Relaxed structures: Ga2O3

One point defect at a time was put into Ga2O3: O vacancy; Ga vacancy; Li interstitial. The perfect cell has 40 atoms. Its lattice was held, and the atoms relaxed.

A neutral O vacancy in Ga2O3 (R-3c), 40-atom cell, relaxed in r2SCAN:
{"group": "C2", "cell": {"a": 10.65, "b": 9.969, "c": 7.294, "beta": 95.19}, "sites": [["Ga", "4c", 0.1051, 0.7516, 0.8934], ["Ga", "4c", 0.1054, 0.2501, 0.8943], ["Ga", "4c", 0.106, 0.7512, 0.3956], ["Ga", "4c", 0.1105, 0.2412, 0.3884], ["Ga", "4c", 0.1184, 0.4903, 0.5926], ["Ga", "4c", 0.1448, 0.5014, 0.1032], ["Ga", "4c", 0.1472, 0.0001, 0.1091], ["Ga", "4c", 0.1482, 0.0007, 0.602], ["O", "2a", 0, 0.0995, 0], ["O", "2a", 0, 0.5997, 0], ["O", "2b", 0, 0.9037, 0.5], ["O", "4c", 0.0742, 0.1795, 0.6478], ["O", "4c", 0.0751, 0.3278, 0.1555], ["O", "4c", 0.0757, 0.6761, 0.651], ["O", "4c", 0.077, 0.8266, 0.1517], ["O", "4c", 0.1703, 0.4249, 0.8445], ["O", "4c", 0.1744, 0.5776, 0.3454], ["O", "4c", 0.1747, 0.926, 0.8484], ["O", "4c", 0.175, 0.0721, 0.35], ["O", "4c", 0.2461, 0.3473, 0.4974], ["O", "4c", 0.2495, 0.1532, 0.0026]]}

A neutral Ga vacancy in Ga2O3 (R-3c), 40-atom cell, spin-polarized, relaxed in r2SCAN:
{"group": "R3", "cell": {"a": 9.969, "c": 13.442}, "sites": [["Ga", "3a", 0, 0, 0.1442], ["Ga", "3a", 0, 0, 0.3561], ["Ga", "3a", 0, 0, 0.6671], ["Ga", "9b", 0.1648, 0.3402, 0.4761], ["Ga", "9b", 0.1655, 0.8302, 0.1886], ["Ga", "9b", 0.1665, 0.3396, 0.9785], ["Ga", "9b", 0.1672, 0.8316, 0.6926], ["O", "9b", 0.0014, 0.8504, 0.249], ["O", "9b", 0.0026, 0.161, 0.7451], ["O", "9b", 0.0123, 0.3353, 0.5789], ["O", "9b", 0.0162, 0.6795, 0.0854], ["O", "9b", 0.0162, 0.8332, 0.5841], ["O", "9b", 0.0181, 0.1799, 0.0789], ["O", "9b", 0.1459, 0.6864, 0.5856], ["O", "9b", 0.1672, 0.4855, 0.083]]}

A neutral Li interstitial in Ga2O3 (R-3c), 40-atom cell, relaxed in r2SCAN:
{"group": "R-3", "cell": {"a": 9.969, "c": 13.442}, "sites": [["Ga", "6c", 0, 0, 0.134], ["Ga", "6c", 0, 0, 0.3351], ["Ga", "18f", 0.0004, 0.499, 0.1447], ["Ga", "18f", 0.0009, 0.5015, 0.3554], ["Li", "3b", 0, 0, 0.5], ["O", "18f", 0.0027, 0.349, 0.2504], ["O", "18f", 0.0039, 0.1552, 0.7556], ["O", "18f", 0.0125, 0.8395, 0.5841], ["O", "18f", 0.0167, 0.1851, 0.0813]]}
